Relaxed structures: NiPS3

Biaxial strain was applied to NiPS3 in the (001) plane. Positive strain is tensile. Indices refer to the conventional cell of the ordered crystal (C2/m). The atoms and the rest of the lattice relaxed, so that the only stress is the imposed one.

NiPS3 (C2/m), spin-polarized, relaxed in PBE+D3(BJ) (VASP):
{"group": "C2/m", "cell": {"a": 5.748, "b": 9.96, "c": 6.446, "beta": 107.06}, "sites": [["Ni", "4g", 0, 0.333, 0], ["P", "4i", 0.059, 0, 0.1765], ["S", "4i", 0.2335, 0.5, 0.2441], ["S", "8j", 0.2455, 0.3264, 0.7554]]}

NiPS3 (C2/m), -1% biaxial strain in the (001) plane, spin-polarized, relaxed in PBE+D3(BJ) (VASP):
{"group": "C2/m", "cell": {"a": 5.691, "b": 9.861, "c": 6.466, "beta": 106.85}, "sites": [["Ni", "4g", 0, 0.333, 0], ["P", "4i", 0.0588, 0, 0.176], ["S", "4i", 0.232, 0.5, 0.2451], ["S", "8j", 0.2442, 0.3255, 0.7546]]}

NiPS3 (C2/m), -0.5% biaxial strain in the (001) plane, spin-polarized, relaxed in PBE+D3(BJ) (VASP):
{"group": "C2/m", "cell": {"a": 5.72, "b": 9.911, "c": 6.455, "beta": 106.94}, "sites": [["Ni", "4g", 0, 0.333, 0], ["P", "4i", 0.0589, 0, 0.1763], ["S", "4i", 0.2327, 0.5, 0.2446], ["S", "8j", 0.245, 0.326, 0.755]]}

NiPS3 (C2/m), +0.5% biaxial strain in the (001) plane, spin-polarized, relaxed in PBE+D3(BJ) (VASP):
{"group": "C2/m", "cell": {"a": 5.777, "b": 10.01, "c": 6.436, "beta": 107.19}, "sites": [["Ni", "4g", 0, 0.333, 0], ["P", "4i", 0.0592, 0, 0.1768], ["S", "4i", 0.2344, 0.5, 0.2437], ["S", "8j", 0.246, 0.3269, 0.7558]]}

NiPS3 (C2/m), +1% biaxial strain in the (001) plane, spin-polarized, relaxed in PBE+D3(BJ) (VASP):
{"group": "C2/m", "cell": {"a": 5.806, "b": 10.06, "c": 6.427, "beta": 107.32}, "sites": [["Ni", "4g", 0, 0.3329, 0], ["P", "4i", 0.0593, 0, 0.1771], ["S", "4i", 0.2352, 0.5, 0.2432], ["S", "8j", 0.2466, 0.3274, 0.7562]]}

NiPS3 (C2/m), +1% biaxial strain in the (001) plane, other dimensions held, spin-polarized, relaxed in PBE+D3(BJ) (VASP):
{"group": "C2/m", "cell": {"a": 5.806, "b": 10.06, "c": 6.452, "beta": 107.22}, "sites": [["Ni", "4g", 0, 0.3329, 0], ["P", "4i", 0.059, 0, 0.1763], ["S", "4i", 0.2349, 0.5, 0.2425], ["S", "8j", 0.247, 0.3274, 0.757]]}
